Relaxed structures: KCoSe2

In KCoSe2, every Se atom was replaced by S or Te. Each began in the structure of KCoSe2, and the atoms and the lattice relaxed within its symmetry.

KCoSe2 (R3m), relaxed in r2SCAN+rVV10 (our DFT code):
{"group": "R3m", "cell": {"a": 3.651, "c": 21.744}, "sites": [["Co", "3a", 0, 0, 0.8313], ["K", "3a", 0, 0, 0.9992], ["Se", "3a", 0, 0, 0.2201], ["Se", "3a", 0, 0, 0.4429]]}

KCoSe2 (R3m), relaxed in ωB97X (VASP):
{"group": "R3m", "cell": {"a": 3.648, "c": 22.163}, "sites": [["Co", "3a", 0, 0, 0.8315], ["K", "3a", 0, 0, 0.9989], ["Se", "3a", 0, 0, 0.2201], ["Se", "3a", 0, 0, 0.4431]]}

KCoSe2 (R3m), relaxed in LDA (CP2K):
{"group": "R3m", "cell": {"a": 3.625, "c": 21.068}, "sites": [["Co", "3a", 0, 0, 0.1689], ["K", "3a", 0, 0, 0.0004], ["Se", "3a", 0, 0, 0.5563], ["Se", "3a", 0, 0, 0.7808]]}

KCoS2 (R3m), relaxed in PBEsol (our DFT code):
{"group": "R3m", "cell": {"a": 3.468, "c": 20.409}, "sites": [["Co", "3a", 0, 0, 0.8308], ["K", "3a", 0, 0, 0], ["S", "3a", 0, 0, 0.2175], ["S", "3a", 0, 0, 0.4453]]}

KCoS2 (R3m), relaxed in mBEEF (VASP):
{"group": "R3m", "cell": {"a": 3.495, "c": 21.095}, "sites": [["Co", "3a", 0, 0, 0.8312], ["K", "3a", 0, 0, 0.9994], ["S", "3a", 0, 0, 0.2186], ["S", "3a", 0, 0, 0.4444]]}

KCoS2 (R3m), relaxed in r2SCAN+rVV10 (our DFT code):
{"group": "R3m", "cell": {"a": 3.473, "c": 20.791}, "sites": [["Co", "3a", 0, 0, 0.8311], ["K", "3a", 0, 0, 0.9995], ["S", "3a", 0, 0, 0.2193], ["S", "3a", 0, 0, 0.4437]]}

KCoS2 (R3m), relaxed in HSE06 (our DFT code):
{"group": "R3m", "cell": {"a": 3.477, "c": 21.006}, "sites": [["Co", "3a", 0, 0, 0.1687], ["K", "3a", 0, 0, 0.0007], ["S", "3a", 0, 0, 0.5561], ["S", "3a", 0, 0, 0.7809]]}

KCoTe2 (R3m), relaxed in PBEsol (our DFT code):
{"group": "R3m", "cell": {"a": 3.903, "c": 23.242}, "sites": [["Co", "3a", 0, 0, 0.8315], ["K", "3a", 0, 0, 0.9987], ["Te", "3a", 0, 0, 0.2183], ["Te", "3a", 0, 0, 0.4451]]}

KCoTe2 (R3m), relaxed in mBEEF (VASP):
{"group": "R3m", "cell": {"a": 3.922, "c": 23.754}, "sites": [["Co", "3a", 0, 0, 0.1681], ["K", "3a", 0, 0, 0.0018], ["Te", "3a", 0, 0, 0.5546], ["Te", "3a", 0, 0, 0.7819]]}

KCoTe2 (R3m), relaxed in r2SCAN+rVV10 (our DFT code):
{"group": "R3m", "cell": {"a": 3.921, "c": 23.453}, "sites": [["Co", "3a", 0, 0, 0.8316], ["K", "3a", 0, 0, 0.9986], ["Te", "3a", 0, 0, 0.2198], ["Te", "3a", 0, 0, 0.4436]]}

KCoTe2 (R3m), relaxed in ωB97X (VASP):
{"group": "R3m", "cell": {"a": 3.911, "c": 23.936}, "sites": [["Co", "3a", 0, 0, 0.8318], ["K", "3a", 0, 0, 0.9983], ["Te", "3a", 0, 0, 0.2196], ["Te", "3a", 0, 0, 0.4439]]}

KCoTe2 (R3m), relaxed in HSE06 (our DFT code):
{"group": "R3m", "cell": {"a": 3.921, "c": 23.801}, "sites": [["Co", "3a", 0, 0, 0.8318], ["K", "3a", 0, 0, 0.9983], ["Te", "3a", 0, 0, 0.2195], ["Te", "3a", 0, 0, 0.444]]}

KCoTe2 (R3m), relaxed in LDA (CP2K):
{"group": "R3m", "cell": {"a": 3.891, "c": 22.903}, "sites": [["Co", "3a", 0, 0, 0.8315], ["K", "3a", 0, 0, 0.9989], ["Te", "3a", 0, 0, 0.2197], ["Te", "3a", 0, 0, 0.4435]]}

KCoTe2 (R3m), held on the lattice of KCoSe2, relaxed in r2SCAN (our DFT code):
{"group": "R3m", "cell": {"a": 3.669, "c": 21.877}, "sites": [["Co", "3a", 0, 0, 0.8313], ["K", "3a", 0, 0, 0.9989], ["Te", "3a", 0, 0, 0.224], ["Te", "3a", 0, 0, 0.4393]]}

KCoTe2 (R3m), held on the lattice of KCoSe2, relaxed in PBEsol (our DFT code):
{"group": "R3m", "cell": {"a": 3.649, "c": 21.416}, "sites": [["Co", "3a", 0, 0, 0.169], ["K", "3a", 0, 0, 0.0008], ["Te", "3a", 0, 0, 0.5606], ["Te", "3a", 0, 0, 0.7761]]}

KCoTe2 (R3m), held on the lattice of KCoSe2, relaxed in mBEEF (VASP):
{"group": "R3m", "cell": {"a": 3.675, "c": 22.004}, "sites": [["Co", "3a", 0, 0, 0.8314], ["K", "3a", 0, 0, 0.9989], ["Te", "3a", 0, 0, 0.2221], ["Te", "3a", 0, 0, 0.4413]]}

KCoTe2 (R3m), held on the lattice of KCoSe2, relaxed in r2SCAN+rVV10 (our DFT code):
{"group": "R3m", "cell": {"a": 3.651, "c": 21.744}, "sites": [["Co", "3a", 0, 0, 0.1687], ["K", "3a", 0, 0, 0.001], ["Te", "3a", 0, 0, 0.561], ["Te", "3a", 0, 0, 0.7756]]}

KCoTe2 (R3m), held on the lattice of KCoSe2, relaxed in HSE06 (our DFT code):
{"group": "R3m", "cell": {"a": 3.655, "c": 22.021}, "sites": [["Co", "3a", 0, 0, 0.1685], ["K", "3a", 0, 0, 0.0012], ["Te", "3a", 0, 0, 0.5607], ["Te", "3a", 0, 0, 0.776]]}
